Relaxed structures: BeP2

In BeP2, one Be atom in 8 (site 2 of 2) was replaced by Cl or Sc. All runs used one cell of 24 atoms, in which the atoms and the lattice relaxed.

BeP2 (C2/c), relaxed in PBEsol:
{"group": "C2/c", "cell": {"a": 9.993, "b": 9.992, "c": 7.867, "beta": 108.46}, "sites": [["Be", "8f", 0.0837, 0.1865, 0.5771], ["Be", "8f", 0.1702, 0.4395, 0.9266], ["P", "4e", 0, 0.0679, 0.75], ["P", "4e", 0, 0.4432, 0.25], ["P", "8f", 0.0803, 0.3121, 0.078], ["P", "8f", 0.1663, 0.064, 0.417], ["P", "8f", 0.2455, 0.3122, 0.7533]]}

Cl substituting for Be (site 2 of 2) in BeP2 (C2/c), 1 in 8, relaxed in PBEsol:
24
Lattice="5.0177 -5.0298 0.0022 5.0082 5.0202 0.0163 -2.4888 0.0134 7.7182" pbc="T T T"
Be 3.093 0.56 0.627
Be 5.754 3.197 0.665
P 5.169 -2.33 0.877
P 8.559 1.126 0.936
P 4.447 4.378 1.877
P 4.312 -0.595 2.009
P 1.899 1.796 1.95
P 6.865 1.982 2.096
Be 3.118 3.216 3.094
P 0.627 0.542 3.249
Be 5.642 0.573 3.313
P 3.163 -1.838 3.421
P 4.364 1.997 4.336
Be 4.415 -3.235 4.43
P 6.981 -0.655 4.433
Be 1.836 -0.615 4.482
P 2.686 1.076 5.452
P 1.063 2.669 5.507
P 0.637 -1.842 5.718
P 3.17 -4.389 5.751
Be 1.821 -3.162 6.83
P -0.596 -0.626 7.068
Cl 4.421 -0.639 7.339
P 1.982 1.888 7.378

Sc substituting for Be (site 2 of 2) in BeP2 (C2/c), 1 in 8, relaxed in PBEsol:
24
Lattice="5.0811 -5.0776 0.0083 4.9642 4.961 -0.1938 -2.6491 -0.1235 7.6014" pbc="T T T"
P 7.899 0.307 0.295
Be 5.69 3.11 0.424
Be 3.206 0.654 0.563
P 5.408 -2.177 0.932
P 4.27 4.256 1.588
P 6.792 1.714 1.685
P 4.33 -0.632 1.997
P 1.9 1.809 1.954
P 0.544 0.518 3.145
Be 5.674 0.567 3.142
Be 3.154 3.175 3.055
P 3.095 -1.992 3.257
P 7.015 -0.655 4.241
P 4.404 1.916 4.208
Be 4.477 -3.25 4.331
Be 1.773 -0.696 4.324
P 3.062 0.665 5.41
P 5.801 -1.985 5.478
P 3.222 -4.366 5.817
P 0.707 -1.899 5.81
Sc 3.55 -1.549 6.337
P 1.834 1.776 6.823
P -0.684 -0.708 7.047
Be 1.634 -3.44 7.127
